BaSrTbTaO6 (F-43m)

BaSrTbTaO6 was derived from BaSrDyNbO6 (F-43m) by replacing Nb by Ta, then replacing Dy by Tb.

PBE: plane-wave DFT (VASP), gave the structure
HSE06: hybrid DFT (VASP), at the PBE geometry
SevenNet-l3i5: machine-learned potential, relaxed for itself

Computing times, on virtual CPUs of a shared server
Method | k-points | One run
PBE (VASP) | 6×6×6 | 5.6 min on 8 CPUs
HSE06 (VASP) | 3×3×3 | 17 min on 12 CPUs
SevenNet-l3i5 | n/a | under 1 s on 1 CPU
One run is the wall time to compute the 10-atom cell from scratch, at fixed geometry with those k-points, plus any analysis of its bands, orbitals and charges, which differs between methods.

A machine-learned potential finds that this structure, once disturbed, distorts and gains at least 26 meV per atom. PBE: Without U the 4f levels lie too near the Fermi level. HSE06: An open 4f shell can settle in one of several states. The spins were started parallel, and another order may lie lower.

Property | PBE | HSE06 | SevenNet-l3i5
Band gap (eV) | 0.60 | 3.77 | n/a
Formation energy (eV/atom) | −3.122 | n/a | −3.133
Spin moment per atom (μB) | 0.60 | 0.60 | n/a
Volume per atom (Å³) | 15.38 | n/a | 15.38

In PBE the valence edge is mainly Tb f; the conduction edge is mainly Tb f.

At 0 K, SevenNet-l3i5 finds it unstable, with imaginary vibration at the zone centre (down to 146i cm⁻¹).

data_BaSrTbTaO6
_symmetry_space_group_name_H-M 'F-43m'
_symmetry_Int_Tables_number 216
_cell_length_a 8.505
_cell_length_b 8.505
_cell_length_c 8.505
_cell_angle_alpha 90
_cell_angle_beta 90
_cell_angle_gamma 90
loop_
_atom_site_label
_atom_site_fract_x
_atom_site_fract_y
_atom_site_fract_z
O1 0 0 0.2645
Sr1 0.25 0.25 0.75
Ta1 0 0 0.5
Ba1 0.25 0.25 0.25
Tb1 0 0 0

Tb has 6 O at 2.25 Å; Ta has 6 O at 2.00 Å.